Relaxed structures: Rb2SnCl4

In Rb2SnCl4, every Sn atom was replaced by Ge or Pb. Each began in the structure of Rb2SnCl4, and the atoms and the lattice relaxed within its symmetry.

Rb2SnCl4 (C2/m), unstable to distortion according to a learned potential, relaxed in PBEsol (VASP):
{"group": "C2/m", "cell": {"a": 12.987, "b": 4.271, "c": 8.679, "beta": 115.88}, "sites": [["Cl", "4i", 0.0614, 0, 0.3507], ["Cl", "4i", 0.1589, 0.5, 0.0595], ["Rb", "4i", 0.1554, 0.5, 0.674], ["Sn", "2a", 0, 0, 0]]}

Rb2SnCl4 (C2/m), unstable to distortion according to a learned potential, relaxed in BEEF-vdW (VASP):
{"group": "C2/m", "cell": {"a": 13.551, "b": 4.422, "c": 8.944, "beta": 116.51}, "sites": [["Cl", "4i", 0.0657, 0, 0.3511], ["Cl", "4i", 0.1559, 0.5, 0.0583], ["Rb", "4i", 0.158, 0.5, 0.6731], ["Sn", "2a", 0, 0, 0]]}

Rb2SnCl4 (C2/m), unstable to distortion according to a learned potential, relaxed in HSE06 (VASP) (doubtful: it relaxed to a cell whose proportions differ from the given one's by over 8%):
{"group": "C2/m", "cell": {"a": 14.109, "b": 4.291, "c": 8.839, "beta": 118.59}, "sites": [["Cl", "4i", 0.0511, 0, 0.3473], ["Cl", "4i", 0.1542, 0.5, 0.0685], ["Rb", "4i", 0.1494, 0.5, 0.6811], ["Sn", "2a", 0, 0, 0]]}

Rb2SnCl4 (C2/m), unstable to distortion according to a learned potential, relaxed in WC (SIESTA):
{"group": "C2/m", "cell": {"a": 12.987, "b": 4.295, "c": 8.713, "beta": 115.37}, "sites": [["Cl", "4i", 0.0601, 0, 0.3504], ["Cl", "4i", 0.1595, 0.5, 0.0578], ["Rb", "4i", 0.156, 0.5, 0.6739], ["Sn", "2a", 0, 0, 0]]}

Rb2GeCl4 (C2/m), unstable to distortion according to a learned potential, relaxed in PBEsol (VASP):
{"group": "C2/m", "cell": {"a": 12.726, "b": 4.088, "c": 8.496, "beta": 115.39}, "sites": [["Cl", "4i", 0.0589, 0, 0.3376], ["Cl", "4i", 0.1495, 0.5, 0.0514], ["Ge", "2a", 0, 0, 0], ["Rb", "4i", 0.1589, 0.5, 0.6738]]}

Rb2GeCl4 (C2/m), unstable to distortion according to a learned potential, relaxed in BEEF-vdW (VASP):
{"group": "C2/m", "cell": {"a": 13.34, "b": 4.244, "c": 8.756, "beta": 116.25}, "sites": [["Cl", "4i", 0.0615, 0, 0.338], ["Cl", "4i", 0.1473, 0.5, 0.0519], ["Ge", "2a", 0, 0, 0], ["Rb", "4i", 0.1602, 0.5, 0.6744]]}

Rb2GeCl4 (C2/m), unstable to distortion according to a learned potential, relaxed in HSE06 (VASP):
{"group": "C2/m", "cell": {"a": 13.29, "b": 4.154, "c": 8.6, "beta": 116.42}, "sites": [["Cl", "4i", 0.0561, 0, 0.3364], ["Cl", "4i", 0.1463, 0.5, 0.0551], ["Ge", "2a", 0, 0, 0], ["Rb", "4i", 0.1574, 0.5, 0.6765]]}

Rb2GeCl4 (C2/m), unstable to distortion according to a learned potential, relaxed in WC (SIESTA):
{"group": "C2/m", "cell": {"a": 12.752, "b": 4.118, "c": 8.533, "beta": 114.97}, "sites": [["Cl", "4i", 0.0578, 0, 0.3381], ["Cl", "4i", 0.1503, 0.5, 0.0503], ["Ge", "2a", 0, 0, 0], ["Rb", "4i", 0.1595, 0.5, 0.6737]]}

Rb2PbCl4 (C2/m), relaxed in BEEF-vdW (VASP):
{"group": "C2/m", "cell": {"a": 13.625, "b": 4.455, "c": 9.016, "beta": 116.61}, "sites": [["Cl", "4i", 0.0667, 0, 0.3548], ["Cl", "4i", 0.1583, 0.5, 0.0597], ["Pb", "2a", 0, 0, 0], ["Rb", "4i", 0.1572, 0.5, 0.6721]]}

Rb2PbCl4 (C2/m), relaxed in HSE06 (VASP) (doubtful: it relaxed to a cell whose proportions differ from the given one's by over 8%):
{"group": "C2/m", "cell": {"a": 14.304, "b": 4.312, "c": 8.931, "beta": 119.14}, "sites": [["Cl", "4i", 0.0503, 0, 0.3506], ["Cl", "4i", 0.1563, 0.5, 0.0704], ["Pb", "2a", 0, 0, 0], ["Rb", "4i", 0.1475, 0.5, 0.6815]]}

Rb2PbCl4 (C2/m), relaxed in WC (SIESTA):
{"group": "C2/m", "cell": {"a": 13.132, "b": 4.323, "c": 8.785, "beta": 115.7}, "sites": [["Cl", "4i", 0.0599, 0, 0.3538], ["Cl", "4i", 0.1619, 0.5, 0.0599], ["Pb", "2a", 0, 0, 0], ["Rb", "4i", 0.1545, 0.5, 0.6736]]}

Rb2GeCl4 (C2/m), held on the lattice of Rb2SnCl4, relaxed in r2SCAN (VASP):
{"group": "C2/m", "cell": {"a": 12.976, "b": 4.331, "c": 8.774, "beta": 115.74}, "sites": [["Cl", "4i", 0.055, 0, 0.331], ["Cl", "4i", 0.1467, 0.5, 0.054], ["Ge", "2a", 0, 0, 0], ["Rb", "4i", 0.1589, 0.5, 0.6791]]}

Rb2GeCl4 (C2/m), held on the lattice of Rb2SnCl4, relaxed in PBEsol (VASP):
{"group": "C2/m", "cell": {"a": 12.984, "b": 4.272, "c": 8.679, "beta": 115.87}, "sites": [["Cl", "4i", 0.0517, 0, 0.3309], ["Cl", "4i", 0.1461, 0.5, 0.0562], ["Ge", "2a", 0, 0, 0], ["Rb", "4i", 0.1573, 0.5, 0.6812]]}

Rb2GeCl4 (C2/m), held on the lattice of Rb2SnCl4, relaxed in BEEF-vdW (VASP):
{"group": "C2/m", "cell": {"a": 13.548, "b": 4.421, "c": 8.946, "beta": 116.51}, "sites": [["Cl", "4i", 0.057, 0, 0.3322], ["Cl", "4i", 0.1452, 0.5, 0.0552], ["Ge", "2a", 0, 0, 0], ["Rb", "4i", 0.16, 0.5, 0.6789]]}

Rb2GeCl4 (C2/m), held on the lattice of Rb2SnCl4, relaxed in HSE06 (VASP) (doubtful: it relaxed to a cell whose proportions differ from the given one's by over 8%):
{"group": "C2/m", "cell": {"a": 14.162, "b": 4.292, "c": 8.836, "beta": 118.78}, "sites": [["Cl", "4i", 0.0406, 0, 0.3264], ["Cl", "4i", 0.1424, 0.5, 0.0697], ["Ge", "2a", 0, 0, 0], ["Rb", "4i", 0.1513, 0.5, 0.6884]]}

Rb2GeCl4 (C2/m), held on the lattice of Rb2SnCl4, relaxed in WC (SIESTA):
{"group": "C2/m", "cell": {"a": 12.984, "b": 4.295, "c": 8.713, "beta": 115.33}, "sites": [["Cl", "4i", 0.0509, 0, 0.3315], ["Cl", "4i", 0.1468, 0.5, 0.0548], ["Ge", "2a", 0, 0, 0], ["Rb", "4i", 0.1577, 0.5, 0.6812]]}
